Crystal record: ScY3Ga2N6 (P3m1)

This crystal was derived from ScIn3Ga2N6 (P3m1; itself made from InN by substitution) by replacing In by Y.

Our DFT code relaxed the cell in HSE06, with our DFT code's soft PAW datasets, plane waves to 420 eV, Gaussian smearing of 0.02 eV, and energies, forces and stresses corrected to twice the k-points along each axis by r2SCAN's change. A copy was also relaxed with r2SCAN (our DFT code) and the machine-learned potential MACE-MPA-0+D3(BJ).

Computing times, on virtual CPUs of a shared Intel Xeon server
Method | k-points | One run
HSE06 (our DFT code) | 5×5×1 | 2.2 min on 1 CPU
r2SCAN (our DFT code) | 9×9×2 | 2.6 min on 1 CPU
TASK (VASP) | 9×9×2 | not given
DD-RSH-CAM (VASP) | 5×5×1 | not given
MACE-MPA-0+D3(BJ) | n/a | 1 s on 1 CPU
One run is the wall time to compute the 12-atom cell from scratch, at fixed geometry with those k-points, plus any analysis of its bands, orbitals and charges, which differs between methods. One run of DD-RSH-CAM (VASP) leaves out the run for its permittivity. Semilocal runs correct the energies, forces and stresses of HSE06 (our DFT code) for a coarse k-mesh, and a single run's time leaves them out.

The HSE06 k-mesh is coarse, which can put its gap about 0.05 eV off.

Property | Method and value
Band gap (eV) | HSE06 gives 2.03, r2SCAN gives 1.24
Formation energy (eV/atom) | HSE06 gives −1.152, r2SCAN gives −1.264, MACE-MPA-0+D3(BJ) gives −1.223
Volume per atom (Å³) | HSE06 gives 15.19, r2SCAN gives 15.27, MACE-MPA-0+D3(BJ) gives 15.20
Bulk modulus (GPa) | MACE-MPA-0+D3(BJ) gives 108
Harmonic-mean electron mass (m_e) | r2SCAN gives 0.210

In HSE06 the gap is indirect. mBJ in the program VASP has no result, as it failed a test of convergence.

At 0 K, HSE06 finds no imaginary vibration at the zone centre.

The crystal is trigonal (P3m1). Its primitive cell in POSCAR format:
ScY3Ga2N6
1.0
3.6032 0 0
-1.8016 3.1204 0
0 0 16.2097
N Sc Ga Y
6 1 2 3
Direct
0 0 0.2848
0.6667 0.3333 0.138
0 0 0.6237
0.6667 0.3333 0.4647
0 0 0.9558
0.6667 0.3333 0.8093
0 0 0.4964
0 0 0.167
0 0 0.838
0.6667 0.3333 0.9945
0.6667 0.3333 0.3219
0.6667 0.3333 0.6659